Relaxed structures: LaAgOTe

In LaAgOTe, every Te atom was replaced by S or Se. Each began in the structure of LaAgOTe, and the atoms and the lattice relaxed within its symmetry.

LaAgOS (P3m1), unstable to distortion according to a learned potential, relaxed in PBE (Quantum ESPRESSO):
{"group": "P3m1", "cell": {"a": 4.196, "c": 5.865}, "sites": [["Ag", "1a", 0, 0, 0.4424], ["La", "1c", "2/3", "1/3", 0.9395], ["O", "1a", 0, 0, 0.9395], ["S", "1c", "2/3", "1/3", 0.4393]]}

LaAgOSe (P3m1), held on the lattice of LaAgOTe, relaxed in PBE (Quantum ESPRESSO):
{"group": "P3m1", "cell": {"a": 4.292, "c": 6.595}, "sites": [["Ag", "1a", 0, 0, 0.5193], ["La", "1c", "2/3", "1/3", 0.9022], ["O", "1a", 0, 0, 0.9166], ["Se", "1c", "2/3", "1/3", 0.4225]]}
